Relaxed structures: CaCuAs

The crystal structure of CaCuAs was changed from P63/mmc to P-62m, P4/nmm or I41md. The composition was held, and the atoms and the lattice relaxed within each structure's symmetry.

CaCuAs (P63/mmc), relaxed in r2SCAN (VASP):
{"group": "P6_3/mmc", "cell": {"a": 4.162, "c": 7.962}, "sites": [["As", "2d", "1/3", "2/3", 0.75], ["Ca", "2a", 0, 0, 0], ["Cu", "2c", "1/3", "2/3", 0.25]]}

CaCuAs (P63/mmc), relaxed in rMS-RPBEl (VASP):
{"group": "P6_3/mmc", "cell": {"a": 4.185, "c": 8.106}, "sites": [["As", "2d", "1/3", "2/3", 0.75], ["Ca", "2a", 0, 0, 0], ["Cu", "2c", "1/3", "2/3", 0.25]]}

CaCuAs (P-62m), relaxed in PBEsol (VASP):
{"group": "P-62m", "cell": {"a": 6.746, "c": 4.171}, "sites": [["As", "1a", 0, 0, 0], ["As", "2d", "1/3", "2/3", 0.5], ["Ca", "3f", 0, 0.5772, 0], ["Cu", "3g", 0, 0.2382, 0.5]]}

CaCuAs (P-62m), relaxed in rMS-RPBEl (VASP):
{"group": "P-62m", "cell": {"a": 6.875, "c": 4.237}, "sites": [["As", "1a", 0, 0, 0], ["As", "2d", "1/3", "2/3", 0.5], ["Ca", "3f", 0, 0.5779, 0], ["Cu", "3g", 0, 0.2352, 0.5]]}

CaCuAs (P4/nmm), relaxed in PBEsol (VASP):
{"group": "P4/nmm", "origin": 2, "cell": {"a": 4.116, "c": 6.693}, "sites": [["As", "2c", 0.25, 0.25, 0.2232], ["Ca", "2c", 0.25, 0.25, 0.6811], ["Cu", "2a", 0.25, 0.75, 0]]}

CaCuAs (P4/nmm), relaxed in rMS-RPBEl (VASP):
{"group": "P4/nmm", "origin": 2, "cell": {"a": 4.198, "c": 6.776}, "sites": [["As", "2c", 0.25, 0.25, 0.2191], ["Ca", "2c", 0.25, 0.25, 0.6833], ["Cu", "2a", 0.25, 0.75, 0]]}

CaCuAs (I41md), relaxed in rMS-RPBEl (VASP):
{"group": "I4_1md", "cell": {"a": 4.156, "c": 14.384}, "sites": [["As", "4a", 0, 0, 0.166], ["Ca", "4a", 0, 0, 0.75], ["Cu", "4a", 0, 0, 0.3332]]}
